Relaxed structures: Ta3NbCo8

Biaxial strain was applied to Ta3NbCo8 in the (0001) plane. Positive strain is tensile. Indices refer to the conventional cell of the ordered crystal (R3m). On the cubic axes of the simpler crystal in which Nb and Ta aren't told apart, (0001) is of the type {111}. The atoms and the rest of the lattice relaxed, so that the only stress is the imposed one.

Ta3NbCo8 (R3m), spin-polarized, relaxed in PBE (VASP):
{"group": "R3m", "cell": {"a": 4.752, "c": 23.278}, "sites": [["Co", "3a", 0, 0, 0.1874], ["Co", "3a", 0, 0, 0.6875], ["Co", "9b", 0.0007, 0.5004, 0.9378], ["Co", "9b", 0.1673, 0.3345, 0.7705], ["Nb", "3a", 0, 0, 0.8742], ["Ta", "3a", 0, 0, 0.3757], ["Ta", "3a", 0, 0, 0.5012], ["Ta", "3a", 0, 0, 0.9989]]}

Ta3NbCo8 (R3m), -1.5% biaxial strain in the (0001) plane, spin-polarized, relaxed in PBE (VASP):
{"group": "R3m", "cell": {"a": 4.68, "c": 23.54}, "sites": [["Co", "3a", 0, 0, 0.3125], ["Co", "3a", 0, 0, 0.8127], ["Co", "9b", 0.001, 0.5005, 0.5627], ["Co", "9b", 0.1669, 0.3339, 0.3956], ["Nb", "3a", 0, 0, 0.1251], ["Ta", "3a", 0, 0, 0.0015], ["Ta", "3a", 0, 0, 0.4996], ["Ta", "3a", 0, 0, 0.6237]]}

Ta3NbCo8 (R3m), +1.5% biaxial strain in the (0001) plane, spin-polarized, relaxed in PBE (VASP):
{"group": "R3m", "cell": {"a": 4.823, "c": 23.039}, "sites": [["Co", "3a", 0, 0, 0.1874], ["Co", "3a", 0, 0, 0.6876], ["Co", "9b", 0.0008, 0.5004, 0.9379], ["Co", "9b", 0.1673, 0.3346, 0.7705], ["Nb", "3a", 0, 0, 0.8736], ["Ta", "3a", 0, 0, 0.3751], ["Ta", "3a", 0, 0, 0.5018], ["Ta", "3a", 0, 0, 0.9994]]}

Ta3NbCo8 (R3m), +3% biaxial strain in the (0001) plane, spin-polarized, relaxed in PBE (VASP):
{"group": "R3m", "cell": {"a": 4.894, "c": 22.804}, "sites": [["Co", "3a", 0, 0, 0.3124], ["Co", "3a", 0, 0, 0.8126], ["Co", "9b", 0.0013, 0.5007, 0.5628], ["Co", "9b", 0.167, 0.3341, 0.3954], ["Nb", "3a", 0, 0, 0.1268], ["Ta", "3a", 0, 0, 0.4978], ["Ta", "3a", 0, 0, 0.6257], ["Ta", "3a", 0, 0, 0.9999]]}

Ta3NbCo8 (R3m), +3% biaxial strain in the (0001) plane, other dimensions held, spin-polarized, relaxed in PBE (VASP):
{"group": "R3m", "cell": {"a": 4.894, "c": 23.278}, "sites": [["Co", "3a", 0, 0, 0.3124], ["Co", "3a", 0, 0, 0.8126], ["Co", "9b", 0.0013, 0.5006, 0.5629], ["Co", "9b", 0.167, 0.3341, 0.3954], ["Nb", "3a", 0, 0, 0.1265], ["Ta", "3a", 0, 0, 0.0003], ["Ta", "3a", 0, 0, 0.4981], ["Ta", "3a", 0, 0, 0.6253]]}
